Crystal record: Cr2SSe (P3m1)

This crystal was derived from Mn2SSe (P3m1; itself made from MnS by substitution) by replacing Mn by Cr.

We optimised the atoms and lattice with plane-wave PBEsol in VASP, keeping the symmetry. For comparison we relaxed it with the machine-learned potential SevenNet-0 and PW91 (GPAW).

Computing times, on virtual CPUs of a shared server
Method | k-points | One run
PBEsol (VASP) | 11×11×6 | not given
PW91 (GPAW) | 11×11×6 | 83 s on 6 CPUs
HSE06 (VASP) | 6×6×3 | not given
SevenNet-0 | n/a | under 1 s on 1 CPU
One run is the wall time to compute the 4-atom cell from scratch, at fixed geometry with those k-points, plus any analysis of its bands, orbitals and charges, which differs between methods.

A machine-learned potential finds that this structure, once disturbed, distorts and gains at least 18 meV per atom. The density of states is a broadened average over interpolated bands, and can be 20% or more from the value at the Fermi level itself. The formation energy's elemental references include the S8 molecule. The Fermi velocity is from interpolated bands, which at times puts it 10 to 20% too low. Bulk Cr2SSe was computed with parallel spins. At its relaxed geometry under PBEsol, the lower of two antiparallel starts ends about 45 meV per magnetic atom higher, and no other order was tried.

The crystal is trigonal, P3m1 (No. 156), with a = 3.963 Å, c = 6.336 Å. Its sites are S 1a (0, 0, 0.612); Cr 1a (0, 0, 0.981), 1b (1/3, 2/3, 0.525); Se 1b (1/3, 2/3, 0.132).

At 0 K, PBEsol finds no imaginary vibration at the zone centre, though SevenNet-0 finds a vibration that is very soft or unstable.

Property | Method and value
Formation energy (eV/atom) | PBEsol gives −0.121, SevenNet-0 gives −0.344, PW91 gives −0.285
Spin moment per atom (μB) | PBEsol gives 2.00, PW91 gives 2.00
Volume per atom (Å³) | PBEsol gives 21.55, SevenNet-0 gives 22.21, PW91 gives 22.59
Density of states at E_F (states/eV per atom) | PBEsol gives 0.59, PW91 gives 0.69
Highest phonon at Γ (cm⁻¹) | PBEsol gives 309, SevenNet-0 gives 273
Mean Fermi velocity (10⁵ m/s) | PBEsol gives 3.1, PW91 gives 2.9

It has no band gap in PBEsol, and the states at the Fermi level are mainly Cr d.